Relaxed structures: ZnSnO3

The crystal structure of ZnSnO3 was changed from Cm to R3c or R-3. The composition was held, and the atoms and the lattice relaxed within each structure's symmetry.

ZnSnO3 (Cm), unstable to distortion according to a learned potential, relaxed in PBEsol (Quantum ESPRESSO) (doubtful):
{"group": "Cm", "cell": {"a": 12.831, "b": 3.188, "c": 5.783, "beta": 95.66}, "sites": [["O", "2a", 0.0081, 0.5, 0.3136], ["O", "2a", 0.1487, 0, 0.0916], ["O", "2a", 0.1755, 0, 0.5492], ["O", "2a", 0.3176, 0.5, 0.9019], ["O", "2a", 0.3346, 0.5, 0.403], ["O", "2a", 0.4893, 0, 0.8345], ["Sn", "2a", 0.1772, 0.5, 0.3068], ["Sn", "2a", 0.4362, 0.5, 0.1428], ["Zn", "2a", 0.0755, 0, 0.7718], ["Zn", "2a", 0.3374, 0, 0.6848]]}
